Relaxed structures: SnO2

In SnO2, a fraction x of the Sn atoms was replaced by Ti. Every composition used one cell of 12 atoms with 4 of these sites, and the atoms and the lattice relaxed.

SnO2 (P42/mnm), relaxed in HSE12s (our DFT code):
{"group": "P4_2/mnm", "cell": {"a": 4.727, "c": 3.17}, "sites": [["O", "4f", 0.1941, 0.8059, 0.5], ["Sn", "2a", 0, 0, 0]]}

TiSn3O8 (Immm), relaxed in r2SCAN+D3(BJ) (our DFT code):
{"group": "Immm", "cell": {"a": 6.282, "b": 6.651, "c": 6.663}, "sites": [["O", "4g", 0, 0.2995, 0], ["O", "4h", 0, 0.1965, 0.5], ["O", "8m", 0.2392, 0, 0.1908], ["Sn", "2b", 0, 0.5, 0.5], ["Sn", "4f", 0.2492, 0.5, 0], ["Ti", "2a", 0, 0, 0]]}

TiSn3O8 (Immm), relaxed in MS-B86bl (VASP):
{"group": "Immm", "cell": {"a": 6.333, "b": 6.744, "c": 6.749}, "sites": [["O", "4g", 0, 0.2998, 0], ["O", "4h", 0, 0.1961, 0.5], ["O", "8m", 0.2392, 0, 0.1903], ["Sn", "2b", 0, 0.5, 0.5], ["Sn", "4f", 0.2491, 0.5, 0], ["Ti", "2a", 0, 0, 0]]}

TiSn3O8 (Immm), relaxed in HSE12s (our DFT code):
{"group": "Immm", "cell": {"a": 6.235, "b": 6.615, "c": 6.631}, "sites": [["O", "4g", 0, 0.2998, 0], ["O", "4h", 0, 0.1964, 0.5], ["O", "8m", 0.2393, 0, 0.1905], ["Sn", "2b", 0, 0.5, 0.5], ["Sn", "4f", 0.2495, 0.5, 0], ["Ti", "2a", 0, 0, 0]]}

TiSnO4 (I41md), relaxed in LDA (VASP):
{"group": "I4_1md", "cell": {"a": 6.579, "c": 6.153}, "sites": [["O", "8b", 0, 0.3028, 0.0136], ["O", "8b", 0, 0.3072, 0.4876], ["Sn", "4a", 0, 0, 0.5006], ["Ti", "4a", 0, 0, 0.9972]]}

TiSnO4 (I41md), relaxed in r2SCAN+D3(BJ) (our DFT code):
{"group": "I4_1md", "cell": {"a": 6.598, "c": 6.168}, "sites": [["O", "8b", 0, 0.3032, 0.0116], ["O", "8b", 0, 0.3067, 0.4892], ["Sn", "4a", 0, 0, 0.5003], ["Ti", "4a", 0, 0, 0.9981]]}

TiSnO4 (I41md), relaxed in MS-B86bl (VASP):
{"group": "I4_1md", "cell": {"a": 6.686, "c": 6.221}, "sites": [["O", "8b", 0, 0.3037, 0.0117], ["O", "8b", 0, 0.3073, 0.4891], ["Sn", "4a", 0, 0, 0.5004], ["Ti", "4a", 0, 0, 0.9979]]}

TiSnO4 (I41md), relaxed in HSE12s (our DFT code):
{"group": "I4_1md", "cell": {"a": 6.559, "c": 6.13}, "sites": [["O", "8b", 0, 0.3033, 0.0111], ["O", "8b", 0, 0.3072, 0.4892], ["Sn", "4a", 0, 0, 0.5003], ["Ti", "4a", 0, 0, 0.9991]]}

Ti3SnO8 (Immm), relaxed in MS-B86bl (VASP):
{"group": "Immm", "cell": {"a": 6.076, "b": 6.63, "c": 6.633}, "sites": [["O", "4i", 0, 0, 0.1923], ["O", "4j", 0, 0.5, 0.3109], ["O", "8n", 0.2382, 0.1994, 0.5], ["Sn", "2d", 0, 0.5, 0], ["Ti", "2c", 0, 0, 0.5], ["Ti", "4e", 0.2486, 0, 0]]}

Ti3SnO8 (Immm), relaxed in HSE12s (our DFT code):
{"group": "Immm", "cell": {"a": 5.996, "b": 6.5, "c": 6.508}, "sites": [["O", "4i", 0, 0, 0.1926], ["O", "4j", 0, 0.5, 0.3111], ["O", "8n", 0.2387, 0.1993, 0.5], ["Sn", "2d", 0, 0.5, 0], ["Ti", "2c", 0, 0, 0.5], ["Ti", "4e", 0.2493, 0, 0]]}

TiO2 (P42/mnm), relaxed in MS-B86bl (VASP):
{"group": "P4_2/mnm", "cell": {"a": 4.641, "c": 2.976}, "sites": [["O", "4f", 0.195, 0.805, 0.5], ["Ti", "2a", 0, 0, 0]]}

TiO2 (P42/mnm), relaxed in HSE12s (our DFT code):
{"group": "P4_2/mnm", "cell": {"a": 4.552, "c": 2.939}, "sites": [["O", "4f", 0.1948, 0.8052, 0.5], ["Ti", "2a", 0, 0, 0]]}
